Relaxed structures from a DFT study of Zn on Ti's site in Pb2ZrTiO6 (R3m)

They can include metastable forms and reference structures, such as a clean host or a free molecule. Learned potentials proposed many of the starting structures, and made any amorphous part.

A periodic cell (O36Pb12Ti5ZnZr6, charge -2), relaxed in r2SCAN:
60
Lattice="5.7339 -6.621 -4.7477 -2.867 8.2762 -4.7477 5.7339 6.621 4.7477" pbc="T T T"
O 3.102 0.039 -7.687
O 4.147 2.657 -7.674
Pb 2.919 4.827 -7.162
Zn 2.863 1.662 -6.236
O 5.602 -1.66 -5.31
O 4.523 0.959 -5.272
O 2.689 3.442 -5.263
O 4.368 5.702 -5.306
O 7.227 5.924 -5.308
O 1.467 5.977 -5.248
Pb 5.615 3.199 -4.836
Pb 0.083 3.337 -4.816
Pb -2.849 8.27 -4.726
Zr 5.724 -0.025 -3.867
Zr 8.576 4.907 -3.904
Zr 2.868 4.984 -3.858
O 7.187 -1.023 -2.868
O 4.103 -0.709 -2.856
O 5.943 1.742 -2.881
O 0.176 1.763 -2.872
O 4.296 3.92 -2.861
O 1.273 4.236 -2.858
O 3.057 6.764 -2.87
O 7.083 8.88 -2.918
O 4.127 9.238 -2.893
O 3.03 -3.211 -2.832
O 7.011 4.235 -2.813
O 1.417 8.911 -2.846
Pb 8.56 1.649 -2.47
Pb 2.85 1.672 -2.464
Pb -0.15 6.666 -2.448
Pb 5.861 6.754 -2.438
Ti 2.883 -1.665 -1.495
Ti 8.598 -1.65 -1.505
Ti -0.009 3.321 -1.506
Ti 5.73 3.346 -1.509
Ti 2.864 8.25 -1.506
O 2.679 0.003 -0.571
O 8.416 0.01 -0.582
O 4.382 2.311 -0.599
O 10.12 2.366 -0.56
O 1.513 2.632 -0.587
O 7.222 2.605 -0.571
O 4.389 7.58 -0.571
O 2.72 9.917 -0.573
O 4.381 12.259 -0.577
O 5.538 4.894 -0.49
O 7.196 7.171 -0.517
O 1.596 7.31 -0.499
Pb 5.77 0.003 -0.05
Pb 2.847 4.991 -0.059
Pb 8.542 5.111 -0.084
Zr 2.906 1.666 0.846
Zr 8.596 1.713 0.851
Zr 5.721 6.636 0.876
O 3.028 3.416 1.864
O 7.136 5.576 1.886
O 4.103 5.898 1.882
O 4.307 10.566 1.877
Pb 5.77 3.324 2.293

A periodic cell (O36Pb12Ti5ZnZr6), relaxed in r2SCAN:
60
Lattice="5.7339 -6.621 -4.7477 -2.867 8.2762 -4.7477 5.7339 6.621 4.7477" pbc="T T T"
O 3.139 0.069 -7.703
O 4.054 2.709 -7.723
Zn 2.733 1.835 -6.5
O 5.577 -1.659 -5.282
O 2.581 3.467 -5.286
O 4.276 5.745 -5.286
O 4.554 0.997 -5.249
O 7.094 5.861 -5.198
O 1.351 5.992 -5.14
O 3.114 0.715 -4.947
Pb 5.747 3.313 -4.799
Zr 2.805 4.911 -3.889
Zr 8.587 4.964 -3.903
Zr 5.762 -0.052 -3.779
O 0.269 1.754 -2.992
O 7.228 -1.035 -2.886
O 7.081 4.083 -2.881
O 3.083 6.76 -2.867
O 6.927 8.777 -2.865
O 4.037 9.274 -2.908
O 4.195 -0.8 -2.77
O 5.847 1.732 -2.783
O 4.378 4.104 -2.837
O 1.25 4.286 -2.783
O 1.383 8.899 -2.821
Pb 2.715 1.476 -2.566
Pb 5.542 6.541 -2.616
Pb 5.843 -3.386 -2.472
Pb 8.479 1.775 -2.454
Pb -0.099 6.584 -2.513
Ti 2.883 -1.68 -1.503
Ti 8.573 -1.669 -1.471
Ti -0.03 3.329 -1.509
Ti 5.694 3.328 -1.493
Ti 2.826 8.24 -1.502
O 2.634 0.019 -0.553
O 10.091 2.343 -0.579
O 7.201 2.6 -0.565
O 5.806 5.083 -0.595
O 4.456 7.608 -0.602
O 2.727 9.929 -0.6
O 4.276 12.335 -0.644
O 8.326 -0.009 -0.55
O 1.461 2.698 -0.521
O 1.502 7.376 -0.499
O 4.382 2.55 -0.431
Pb 5.736 -0.037 -0.077
Pb 2.709 4.781 -0.121
Pb 8.545 4.892 -0.088
Pb 5.722 9.949 -0.12
Zr 2.878 1.63 0.849
Zr 8.574 1.648 0.847
Zr 5.536 6.547 0.912
O 7.262 5.844 1.758
O 2.914 3.387 1.917
O 8.655 3.405 1.918
O 4.318 10.566 1.861
O 4.164 5.832 2.023
Pb 5.773 3.17 2.251
Pb 5.77 6.55 4.679

A periodic cell (O36Pb12Ti5ZnZr6, charge +2), relaxed in r2SCAN:
60
Lattice="5.7339 -6.621 -4.7477 -2.867 8.2762 -4.7477 5.7339 6.621 4.7477" pbc="T T T"
O 4.393 2.126 -7.731
Zn 2.976 1.753 -6.131
O 4.236 0.455 -5.352
O 7.114 5.574 -5.368
O 4.259 5.99 -5.278
O 5.887 -1.739 -5.158
O 3.061 3.435 -5.155
O 1.417 5.835 -5.208
Pb 3.033 -1.595 -4.937
Pb 5.621 3.504 -4.84
Zr 5.716 0.067 -3.882
Zr 2.78 4.99 -3.871
O 7.266 7.217 -3.289
O 7.365 8.657 -2.982
O 7.253 -0.817 -2.856
O 5.495 1.854 -2.859
O 4.281 -1.015 -2.847
O 1.415 3.99 -2.77
O 7.211 4.013 -2.799
O 4.606 4.637 -2.832
O 2.701 6.783 -2.818
O 4.592 8.593 -2.831
O 1.744 9.302 -2.831
O -1.386 4.399 -2.667
Pb 5.912 -3.113 -2.5
Pb 8.743 1.648 -2.506
Pb -0.111 6.586 -2.544
Pb 2.966 1.645 -2.426
Pb 5.457 6.6 -2.198
Ti 2.92 -1.696 -1.501
Ti 8.647 -1.611 -1.494
Ti 5.834 3.309 -1.474
Ti 0.045 3.359 -1.46
Ti 2.747 8.227 -1.525
O 8.701 0.06 -0.681
O 3.008 0.048 -0.624
O 4.242 2.659 -0.597
O 6.893 7.541 -0.574
O 1.369 2.34 -0.539
O 9.999 2.559 -0.486
O 5.869 4.982 -0.537
O 4.148 7.21 -0.524
O 1.357 7.621 -0.51
O 3.194 9.875 -0.5
O 7.065 2.38 -0.395
O 4.27 12.648 -0.359
Pb 0.296 0.069 -0.297
Pb 5.862 9.764 -0.162
Pb 5.844 -0.094 -0.116
Pb 2.836 4.942 -0.063
Zr 2.894 11.414 0.711
Zr 8.638 1.658 0.822
Zr 2.936 1.636 0.879
Zr 5.794 6.603 0.94
O 2.656 3.344 1.916
O 4.272 5.55 1.869
O 5.485 8.391 1.885
O 7.274 5.753 1.967
O 8.532 3.204 2.115
Pb 5.736 3.413 2.167

A periodic cell (O36Pb12Ti5ZnZr6, charge +1, atomic moments summing to 0.9 μB), relaxed in r2SCAN:
60
Lattice="5.7339 -6.621 -4.7477 -2.867 8.2762 -4.7477 5.7339 6.621 4.7477" pbc="T T T"
O 4.369 2.089 -7.747
Zn 2.99 1.717 -6.113
O 4.28 0.442 -5.352
O 3.048 3.469 -5.257
O 7.126 5.638 -5.318
O 5.939 -1.736 -5.196
O 1.42 5.832 -5.225
O 4.3 5.958 -5.213
Pb 3.018 -1.573 -4.934
Pb 5.626 3.435 -4.809
Zr 5.754 0.029 -3.882
Zr 2.795 4.952 -3.861
O 7.479 7.469 -3.293
O 4.264 -1.014 -2.874
O 5.558 1.773 -2.851
O 7.339 8.877 -2.918
O 7.276 -0.854 -2.831
O 1.354 3.957 -2.848
O 7.14 4.084 -2.813
O 4.439 4.244 -2.819
O 2.803 6.729 -2.797
O 4.457 8.79 -2.848
O 1.696 9.217 -2.838
O -1.412 4.443 -2.649
Pb 8.732 1.643 -2.486
Pb -0.078 6.597 -2.514
Pb 5.914 -3.183 -2.439
Pb 3 1.671 -2.428
Pb 5.478 6.585 -2.382
Ti 2.934 -1.695 -1.51
Ti 8.651 -1.602 -1.476
Ti 0.038 3.348 -1.467
Ti 5.77 3.329 -1.487
Ti 2.81 8.216 -1.496
O 2.983 0.039 -0.638
O 8.699 0.061 -0.642
O 1.378 2.354 -0.557
O 4.245 2.576 -0.557
O 7.067 2.39 -0.451
O 9.979 2.609 -0.517
O 5.774 4.925 -0.491
O 4.176 7.3 -0.493
O 1.392 7.572 -0.51
O 7.003 7.558 -0.494
O 3.134 9.883 -0.48
Pb 0.319 0.037 -0.368
O 4.251 12.647 -0.376
Pb 5.895 9.725 -0.177
Pb 5.821 -0.038 -0.066
Pb 2.869 4.925 -0.043
Zr 2.892 11.416 0.71
Zr 8.586 1.712 0.81
Zr 2.924 1.606 0.902
Zr 5.79 6.611 0.862
O 2.677 3.33 1.935
O 4.276 5.562 1.894
O 5.452 8.389 1.878
O 7.233 5.745 1.969
O 8.515 3.271 2.078
Pb 5.735 3.446 2.18

A periodic cell (O36Pb12Ti5ZnZr6, charge +4), relaxed in r2SCAN:
60
Lattice="5.7339 -6.621 -4.7477 -2.867 8.2762 -4.7477 5.7339 6.621 4.7477" pbc="T T T"
O 3.611 -0.032 -7.715
O 4.071 2.77 -7.742
Zn 2.932 1.635 -6.243
O 4.788 1.083 -5.378
O 4.979 -1.641 -5.32
O 4.35 5.698 -5.286
O 1.436 6.048 -5.259
O 7.189 5.977 -5.212
O 2.584 3.368 -5.132
Pb 0.096 3.425 -4.986
Pb 5.724 3.35 -4.904
Pb -2.798 8.203 -4.761
Zr 8.621 4.84 -3.935
Zr 2.858 4.997 -3.864
Zr 5.69 0.002 -3.805
O 3.117 -3.173 -2.938
O 7.151 -1.131 -2.931
O 3.993 -0.645 -2.915
O 3.231 6.786 -2.911
O 4.017 9.32 -2.861
O 5.954 1.742 -2.784
O 0.363 1.804 -2.826
O 4.215 3.926 -2.776
O 6.985 4.339 -2.828
O 0.986 4.758 -2.818
O 1.125 8.48 -2.771
O 7.028 8.81 -2.811
Pb 8.536 1.669 -2.561
Pb 5.765 -3.451 -2.494
Pb 2.871 1.696 -2.533
Pb 5.827 6.549 -2.548
Pb -0.038 6.594 -2.278
Ti -0.139 3.279 -1.576
Ti 3.042 8.234 -1.584
Ti 2.835 -1.643 -1.464
Ti 5.625 3.327 -1.52
Ti 8.601 -1.647 -1.429
O 4.383 12.16 -0.662
O 8.299 0.048 -0.569
O 2.551 0.072 -0.626
O 1.661 3.138 -0.599
O 1.709 6.718 -0.587
O 7.445 6.711 -0.551
O 4.505 7.722 -0.555
O 4.524 2.237 -0.484
O 10.228 2.254 -0.521
O 7.329 3.106 -0.463
O 2.536 9.759 -0.516
O 5.022 4.943 -0.447
Pb 5.756 -0.133 -0.158
Pb 2.844 4.914 0.128
Pb 8.55 4.932 0.097
Zr 2.911 1.572 0.866
Zr 8.64 1.603 0.859
Zr 5.697 6.667 0.875
O 3.116 3.42 1.84
O 7.07 5.467 1.822
O 4.058 5.986 1.884
O 4.226 10.345 1.857
Pb 5.79 3.361 2.137

A periodic cell (O36Pb12Ti5ZnZr6, charge +3, atomic moments summing to 0.9 μB), relaxed in r2SCAN:
60
Lattice="5.7339 -6.621 -4.7477 -2.867 8.2762 -4.7477 5.7339 6.621 4.7477" pbc="T T T"
O 4.491 1.979 -7.718
Zn 2.961 1.732 -6.093
O 4.251 0.446 -5.359
O 7.109 5.592 -5.349
O 4.234 6.017 -5.275
O 5.955 -1.695 -5.213
O 3.09 3.435 -5.166
O 1.397 5.77 -5.239
Pb 3.011 -1.637 -4.932
Pb 5.619 3.495 -4.859
Zr 5.731 0.059 -3.854
Zr 2.776 4.988 -3.869
O 7.318 7.254 -3.293
O 7.398 8.699 -2.965
O 4.297 -1.035 -2.857
O 7.275 -0.801 -2.855
O 5.493 1.866 -2.856
O 4.553 8.507 -2.887
O 1.432 3.935 -2.787
O 7.234 4.039 -2.768
O 4.596 4.706 -2.822
O 2.427 6.774 -2.813
O 1.787 9.359 -2.827
O -1.337 4.565 -2.674
Pb 5.895 -3.132 -2.481
Pb 8.714 1.623 -2.519
Pb 2.97 1.626 -2.438
Pb -0.123 6.567 -2.44
Pb 5.531 6.598 -2.188
Ti 2.92 -1.7 -1.5
Ti 8.638 -1.61 -1.495
Ti 5.842 3.305 -1.463
Ti 2.739 8.24 -1.511
Ti 0.073 3.33 -1.444
O 8.738 0.065 -0.691
O 3.038 0.037 -0.63
O 4.239 2.66 -0.587
O 4.121 7.187 -0.571
O 6.88 7.545 -0.579
O 1.356 2.326 -0.506
O 9.974 2.62 -0.503
O 5.882 4.979 -0.517
O 1.324 7.669 -0.504
O 3.193 9.865 -0.465
O 7.055 2.361 -0.399
O 4.261 12.646 -0.402
Pb 0.318 0.014 -0.315
Pb 5.859 9.804 -0.151
Pb 5.82 -0.092 -0.124
Pb 2.848 4.933 -0.084
Zr 2.865 11.44 0.691
Zr 8.643 1.632 0.815
Zr 2.981 1.635 0.878
Zr 5.775 6.612 0.951
O 2.643 3.31 1.941
O 4.272 5.55 1.872
O 5.448 8.419 1.886
O 7.275 5.796 1.971
O 8.503 3.194 2.078
Pb 5.76 3.42 2.139

A periodic cell (O36Pb12Ti5ZnZr6, charge +2), relaxed in r2SCAN:
60
Lattice="5.7339 -6.621 -4.7477 -2.867 8.2762 -4.7477 5.7339 6.621 4.7477" pbc="T T T"
O 4.457 2.262 -7.636
O 1.527 2.709 -7.531
Zn 2.91 1.656 -6.217
O 6.832 5.163 -5.357
O 6.111 -1.651 -5.278
O 4.228 0.422 -5.252
O 1.285 5.515 -5.326
O 4.161 6.126 -5.295
O 3.546 3.404 -5.222
Pb 5.686 3.301 -4.653
Zr 5.653 -0.074 -3.885
Zr 2.847 5.09 -3.863
Zr 8.665 4.896 -3.829
O 5.471 1.757 -2.962
O 7.165 3.799 -2.956
O 7.513 -0.594 -2.921
O 1.528 3.892 -2.903
O 4.538 4.339 -2.902
O 8.305 6.644 -2.948
O 4.348 8.765 -2.86
O 1.855 9.738 -2.94
O 4.33 -1.197 -2.838
O 1.704 -0.646 -2.825
O -1.259 4.246 -2.756
O 2.523 6.817 -2.773
Pb 2.821 1.768 -2.603
Pb 5.736 -3.479 -2.496
Pb 8.574 1.634 -2.538
Pb -0.129 6.725 -2.461
Pb 5.922 6.684 -2.45
Pb 2.874 11.579 -2.254
Ti 8.473 -1.671 -1.549
Ti 2.883 -1.591 -1.48
Ti -0.02 3.298 -1.463
Ti 5.717 3.345 -1.487
Ti 2.963 8.286 -1.514
O 4.199 2.645 -0.667
O 8.875 -0.057 -0.576
O 1.389 2.336 -0.578
O 7.039 2.256 -0.624
O 1.136 8.108 -0.626
O 3.25 10.021 -0.639
O 4.056 12.636 -0.583
O 3.115 -0.09 -0.459
O 5.934 4.937 -0.541
O 10.01 2.732 -0.393
O 4.008 7.326 -0.355
O 6.954 7.586 -0.443
Pb 2.83 4.914 -0.178
Pb 5.74 0.142 -0.14
Pb 8.566 5.044 -0.138
Pb 5.825 9.845 -0.124
Pb 0.032 0.007 -0.005
Zr 8.584 1.625 0.837
Zr 2.863 1.735 0.83
Zr 5.784 6.603 0.936
O 2.508 3.474 1.801
O 7.893 3.306 1.9
O 4.639 5.139 2.038
O 5.505 8.307 2.004

A periodic cell (O36Pb12Ti5ZnZr6, charge +2), relaxed in HSE06:
60
Lattice="5.7339 -6.621 -4.7477 -2.867 8.2762 -4.7477 5.7339 6.621 4.7477" pbc="T T T"
O 4.409 2.14 -7.751
Zn 2.966 1.76 -6.108
O 7.119 5.595 -5.387
O 4.236 0.451 -5.349
O 4.26 6.001 -5.315
O 5.86 -1.753 -5.177
O 1.415 5.843 -5.224
O 3.061 3.448 -5.14
Pb 3.045 -1.595 -4.877
Pb 5.62 3.533 -4.797
Zr 5.713 0.082 -3.868
Zr 2.765 5 -3.862
O 7.238 7.227 -3.248
O 7.354 8.644 -2.989
O 7.249 -0.82 -2.883
O 5.502 1.869 -2.875
O 4.603 4.718 -2.851
O 4.597 8.571 -2.872
O 4.285 -0.996 -2.849
O 1.407 3.997 -2.774
O 7.196 4.012 -2.833
O 2.656 6.8 -2.847
O 1.739 9.292 -2.843
O -1.383 4.352 -2.708
Pb 5.928 -3.101 -2.47
Pb 8.773 1.642 -2.476
Pb -0.134 6.567 -2.513
Pb 2.974 1.638 -2.398
Pb 5.458 6.62 -2.164
Ti 2.918 -1.697 -1.481
Ti 8.654 -1.601 -1.487
Ti 5.854 3.307 -1.457
Ti 2.717 8.209 -1.529
Ti 0.053 3.353 -1.441
O 8.704 0.051 -0.698
O 3.003 0.037 -0.629
O 1.383 2.344 -0.556
O 4.263 2.652 -0.619
O 5.87 4.975 -0.552
O 4.134 7.211 -0.552
O 6.877 7.543 -0.563
O 10.02 2.524 -0.497
O 1.357 7.594 -0.534
O 3.152 9.867 -0.527
O 7.087 2.396 -0.418
O 4.273 12.63 -0.391
Pb 0.304 0.082 -0.262
Pb 5.841 -0.089 -0.085
Pb 5.866 9.747 -0.101
Pb 2.84 4.946 -0.033
Zr 2.898 11.383 0.702
Zr 8.638 1.659 0.836
Zr 2.947 1.636 0.888
Zr 5.8 6.589 0.938
O 2.678 3.351 1.89
O 4.269 5.564 1.86
O 5.506 8.367 1.885
O 7.275 5.735 1.953
O 8.553 3.202 2.088
Pb 5.725 3.423 2.204

A periodic cell (O36Pb12Ti5ZnZr6), relaxed in HSE06:
60
Lattice="5.7339 -6.621 -4.7477 -2.867 8.2762 -4.7477 5.7339 6.621 4.7477" pbc="T T T"
O 4.18 2.569 -7.738
Zn 2.765 1.87 -6.485
O 5.718 -1.667 -5.289
O 4.484 0.874 -5.259
O 2.927 3.498 -5.278
O 4.244 5.902 -5.267
O 7.053 5.786 -5.23
O 1.315 5.885 -5.172
O 3.066 0.718 -4.955
Pb 5.619 3.288 -4.754
Pb -2.81 8.229 -4.771
Pb 2.963 8.223 -4.771
Zr 2.771 4.931 -3.881
Zr 8.524 4.967 -3.937
Zr 5.738 -0.047 -3.754
O 8.803 6.673 -2.963
O 7.246 -0.913 -2.855
O 7.133 4 -2.887
O 7.105 8.991 -2.925
O 4.138 9.189 -2.941
O 4.194 -0.863 -2.801
O 5.691 1.756 -2.804
O 1.319 4.148 -2.803
O 4.441 4.239 -2.843
O 3.025 6.756 -2.841
O 1.474 9 -2.809
Pb 2.647 1.443 -2.556
Pb 5.446 6.514 -2.568
Pb 5.971 -3.42 -2.457
Pb -0.249 6.516 -2.53
Pb 3.031 11.434 -2.482
Pb 8.461 1.809 -2.447
Ti 2.903 -1.691 -1.489
Ti -0.009 3.326 -1.484
Ti 5.674 3.318 -1.488
Ti 2.772 8.238 -1.48
Ti 8.575 -1.639 -1.441
O 2.746 0.014 -0.571
O 8.458 0.016 -0.57
O 7.137 2.535 -0.595
O 10.018 2.459 -0.645
O 5.867 5.081 -0.606
O 4.411 7.53 -0.594
O 2.926 9.925 -0.604
O 4.252 12.424 -0.647
O 1.398 2.586 -0.535
O 4.336 2.64 -0.45
O 1.473 7.477 -0.474
Pb 2.649 4.782 -0.068
Pb 8.478 4.92 -0.055
Pb 5.597 9.907 -0.032
Zr 2.932 1.614 0.844
Zr 8.607 1.669 0.84
Zr 5.499 6.518 0.918
O 7.245 5.895 1.746
O 5.876 8.352 1.763
O 4.392 10.706 1.806
O 2.716 3.371 1.9
O 8.492 3.427 1.893
O 4.166 5.686 1.97

A periodic cell (O36Pb12Ti5ZnZr6, charge -2), relaxed in HSE06:
60
Lattice="5.7339 -6.621 -4.7477 -2.867 8.2762 -4.7477 5.7339 6.621 4.7477" pbc="T T T"
Pb 2.874 1.642 -9.43
O 4.195 2.56 -7.698
Pb 2.94 4.808 -7.125
Zn 2.871 1.671 -6.234
O 5.72 -1.667 -5.325
O 4.483 0.856 -5.288
O 2.819 3.466 -5.282
O 4.317 5.814 -5.317
O 7.183 5.831 -5.34
O 1.414 5.883 -5.272
Pb 2.786 -1.504 -4.76
Pb 5.633 3.179 -4.766
Pb 0.087 3.351 -4.736
Pb 2.893 8.27 -4.737
Zr 5.709 -0.039 -3.86
Zr 8.578 4.899 -3.899
Zr 2.887 4.979 -3.845
O 8.722 6.657 -2.955
O 7.258 -0.904 -2.884
O 4.154 -0.815 -2.868
O 5.832 1.731 -2.898
O 4.358 4.011 -2.871
O 1.345 4.127 -2.877
O 7.061 4.116 -2.853
O 2.931 6.765 -2.882
O 1.475 9.01 -2.87
O 7.129 8.966 -2.933
O 4.193 9.12 -2.911
Pb 8.527 1.61 -2.425
Pb 2.841 1.681 -2.408
Pb -0.18 6.662 -2.407
Pb 5.89 6.814 -2.413
Ti 2.888 -1.667 -1.481
Ti 8.602 -1.654 -1.492
Ti -0.017 3.318 -1.489
Ti 5.732 3.362 -1.502
Ti 2.857 8.235 -1.497
O 2.792 0.01 -0.594
O 8.534 0.015 -0.612
O 4.316 2.418 -0.619
O 1.462 2.538 -0.613
O 7.175 2.511 -0.6
O 10.067 2.46 -0.581
O 4.328 7.485 -0.589
O 2.833 9.93 -0.607
O 4.329 12.347 -0.6
O 5.663 4.893 -0.517
O 7.131 7.268 -0.528
O 1.54 7.405 -0.524
Pb 2.848 4.994 0.003
Zr 2.906 1.67 0.849
Zr 8.583 1.721 0.841
Zr 5.717 6.646 0.884
O 2.887 3.415 1.861
O 8.64 3.419 1.89
O 7.186 5.674 1.871
O 4.161 5.784 1.859
O 5.782 8.385 1.869
O 4.384 10.68 1.856
Pb 5.775 3.337 2.335

A periodic cell (O36Pb12Ti5ZnZr6, charge -1, net moment 1 μB), relaxed in HSE06:
60
Lattice="5.7339 -6.621 -4.7477 -2.867 8.2762 -4.7477 5.7339 6.621 4.7477" pbc="T T T"
Pb 2.874 1.627 -9.465
O 3.148 0.059 -7.714
O 4.117 2.659 -7.703
Pb 2.953 4.854 -7.159
Zn 2.882 1.647 -6.243
O 5.658 -1.677 -5.294
O 4.54 0.936 -5.275
O 2.69 3.449 -5.301
O 4.358 5.717 -5.34
O 7.214 5.916 -5.332
O 1.443 5.967 -5.226
Pb 2.838 -1.574 -4.771
Pb 5.629 3.206 -4.804
Pb 0.071 3.347 -4.769
Pb 2.898 8.229 -4.767
Zr 5.723 -0.014 -3.853
Zr 2.873 4.944 -3.861
Zr 8.595 4.936 -3.889
O 7.219 -0.976 -2.888
O 5.987 1.782 -2.901
O 4.287 3.882 -2.89
O 1.3 4.202 -2.862
O 3.218 6.744 -2.902
O 6.952 8.7 -2.939
O 1.418 8.873 -2.86
O 4.075 9.287 -2.916
O 3.014 -3.243 -2.835
O 4.152 -0.753 -2.847
O 6.934 4.421 -2.822
Pb 8.568 1.563 -2.454
Pb 2.797 1.679 -2.42
Pb -0.155 6.646 -2.42
Pb 5.844 6.705 -2.316
Ti 2.902 -1.665 -1.471
Ti 8.598 -1.666 -1.5
Ti -0.024 3.318 -1.473
Ti 5.699 3.327 -1.497
Ti 2.858 8.283 -1.498
O 2.716 -0.005 -0.583
O 8.413 0.019 -0.628
O 4.367 2.358 -0.596
O 1.501 2.591 -0.612
O 7.213 2.632 -0.594
O 7.181 7.139 -0.567
O 4.429 7.578 -0.628
O 2.744 9.906 -0.551
O 4.36 12.292 -0.598
O 10.12 2.38 -0.534
O 5.513 4.922 -0.546
O 1.625 7.33 -0.534
Pb 2.823 4.972 -0.03
Zr 8.546 1.696 0.842
Zr 2.893 1.648 0.857
Zr 5.72 6.625 0.899
O 2.982 3.398 1.858
O 7.165 5.598 1.858
O 4.126 5.87 1.866
O 5.871 8.377 1.861
O 4.311 10.612 1.899
Pb 5.786 3.353 2.31

A periodic cell (O36Pb12Ti5ZnZr6, charge +1, net moment 1 μB), relaxed in HSE06:
60
Lattice="5.7339 -6.621 -4.7477 -2.867 8.2762 -4.7477 5.7339 6.621 4.7477" pbc="T T T"
O 4.352 2.156 -7.725
Zn 3.083 1.712 -6.034
O 4.367 0.428 -5.366
O 2.976 3.482 -5.268
O 7.171 5.753 -5.278
O 5.878 -1.782 -5.173
O 1.426 5.876 -5.232
O 4.338 5.897 -5.214
Pb 3.052 -1.522 -4.928
Pb 2.953 8.23 -4.777
Pb 5.671 3.425 -4.728
Zr 2.77 4.919 -3.859
Zr 5.788 0.003 -3.85
O 7.563 7.818 -3.121
O 4.205 -0.927 -2.88
O 5.59 1.761 -2.894
O 1.3 3.993 -2.855
O 7.078 4.117 -2.873
O 4.357 8.914 -2.901
O 7.257 -0.916 -2.81
O 4.381 4.169 -2.831
O 2.93 6.687 -2.819
O 1.606 9.022 -2.848
O 7.212 9.06 -2.825
O -1.461 4.426 -2.643
Pb 8.807 1.607 -2.489
Pb 5.384 6.517 -2.535
Pb -0.059 6.589 -2.501
Pb 5.997 -3.243 -2.427
Pb 3.041 1.653 -2.416
Ti 2.959 -1.725 -1.524
Ti 5.739 3.342 -1.493
Ti 2.818 8.197 -1.498
Ti 8.664 -1.593 -1.427
Ti 0.03 3.335 -1.446
O 2.873 0.02 -0.652
O 8.644 0.042 -0.602
O 1.369 2.358 -0.565
O 4.271 2.5 -0.575
O 9.981 2.541 -0.554
O 4.258 7.355 -0.562
Pb 0.408 0.052 -0.454
O 7.068 2.451 -0.53
O 5.699 4.903 -0.51
O 1.468 7.442 -0.52
O 3.022 9.821 -0.467
O 7.139 7.547 -0.368
O 4.262 12.568 -0.426
Pb 5.944 9.66 -0.158
Pb 2.867 4.907 0.022
Zr 2.904 11.368 0.694
Zr 8.479 1.782 0.764
Zr 5.791 6.624 0.784
Zr 2.94 1.583 0.917
O 2.738 3.31 1.93
O 4.235 5.622 1.892
O 5.467 8.366 1.866
O 8.545 3.331 2.029
O 7.122 5.665 1.976
Pb 5.786 3.608 2.198

A periodic cell (O36Pb12Ti5ZnZr6, charge +4), relaxed in HSE06:
60
Lattice="5.7339 -6.621 -4.7477 -2.867 8.2762 -4.7477 5.7339 6.621 4.7477" pbc="T T T"
O 4.075 2.781 -7.764
O 3.65 -0.052 -7.744
Pb 2.912 4.818 -7.222
Zn 2.941 1.64 -6.21
O 4.82 1.074 -5.391
O 4.932 -1.658 -5.333
O 4.354 5.714 -5.29
O 1.43 6.049 -5.288
O 7.177 5.967 -5.236
O 2.588 3.38 -5.121
Pb 0.101 3.426 -4.953
Pb 5.745 3.355 -4.855
Pb -2.786 8.201 -4.725
Zr 8.636 4.84 -3.935
Zr 2.868 5 -3.86
Zr 5.683 0.002 -3.804
O 3.104 -3.168 -2.971
O 7.136 -1.125 -2.931
O 3.977 -0.637 -2.935
O 6.995 4.34 -2.866
O 3.237 6.793 -2.926
O 4.032 9.309 -2.865
O 5.937 1.741 -2.8
O 0.345 1.8 -2.84
O 4.229 3.939 -2.792
O 0.976 4.805 -2.839
O 1.108 8.454 -2.78
O 7.033 8.829 -2.817
Pb 2.851 1.697 -2.509
Pb 8.522 1.676 -2.547
Pb 5.831 6.536 -2.53
Pb -0.031 6.598 -2.261
Ti -0.167 3.281 -1.557
Ti 3.07 8.228 -1.564
Ti 2.844 -1.638 -1.457
Ti 5.599 3.331 -1.496
Ti 8.604 -1.644 -1.414
O 4.395 12.166 -0.682
O 8.316 0.037 -0.558
O 2.562 0.065 -0.621
O 1.644 3.175 -0.623
O 1.741 6.696 -0.575
O 4.518 7.714 -0.573
O 4.512 2.244 -0.507
O 10.22 2.257 -0.544
O 7.31 3.138 -0.476
O 4.976 4.933 -0.452
O 7.449 6.68 -0.549
O 2.571 9.744 -0.531
Pb 5.776 -0.141 -0.129
Pb 8.54 4.932 0.126
Pb 2.822 4.91 0.16
Zr 2.924 1.56 0.886
Zr 8.642 1.595 0.873
Zr 5.685 6.659 0.891
O 3.105 3.419 1.811
O 7.054 5.467 1.819
O 4.227 10.338 1.838
O 4.048 5.986 1.87
Pb 5.809 3.371 2.155

A periodic cell (O36Pb12Ti5ZnZr6, charge +3, net moment 1 μB), relaxed in HSE06:
60
Lattice="5.7339 -6.621 -4.7477 -2.867 8.2762 -4.7477 5.7339 6.621 4.7477" pbc="T T T"
O 4.525 1.953 -7.742
Zn 2.937 1.736 -6.059
O 4.252 0.443 -5.359
O 7.11 5.611 -5.364
O 1.388 5.779 -5.253
O 4.235 6.024 -5.312
O 5.931 -1.718 -5.216
O 3.086 3.447 -5.146
Pb 3.035 -1.649 -4.879
Pb 0.118 3.179 -4.845
Pb 5.598 3.507 -4.809
Zr 2.752 4.997 -3.859
Zr 5.732 0.067 -3.843
O 7.306 7.261 -3.245
O 7.398 8.677 -2.974
O 4.295 -1.013 -2.861
O 7.276 -0.805 -2.879
O 5.502 1.871 -2.865
O 4.583 4.788 -2.85
O 4.566 8.5 -2.922
O 1.42 3.939 -2.787
O 7.213 4.04 -2.794
O 2.401 6.784 -2.83
O 1.792 9.353 -2.836
O -1.343 4.603 -2.716
Pb 8.749 1.608 -2.494
Pb 5.909 -3.11 -2.446
Pb 3 1.622 -2.411
Pb -0.164 6.56 -2.41
Pb 5.516 6.628 -2.173
Ti 2.919 -1.698 -1.487
Ti 8.646 -1.605 -1.495
Ti 2.702 8.226 -1.508
Ti 0.096 3.317 -1.415
Ti 5.867 3.296 -1.442
O 8.733 0.049 -0.705
O 3.025 0.025 -0.644
O 4.261 2.644 -0.596
O 4.105 7.194 -0.595
O 6.851 7.558 -0.568
O 1.364 2.325 -0.512
O 9.99 2.589 -0.524
O 5.874 4.97 -0.537
O 1.322 7.65 -0.517
O 3.152 9.865 -0.479
O 4.253 12.633 -0.452
O 7.079 2.373 -0.417
Pb 0.335 0.008 -0.293
Pb 5.835 -0.091 -0.092
Pb 2.861 4.931 -0.048
Zr 2.844 11.418 0.678
Zr 8.658 1.628 0.825
Zr 3.002 1.631 0.887
Zr 5.783 6.6 0.947
O 2.658 3.305 1.92
O 4.267 5.565 1.861
O 7.275 5.781 1.945
O 5.465 8.406 1.879
O 8.528 3.197 2.036
Pb 5.764 3.434 2.169
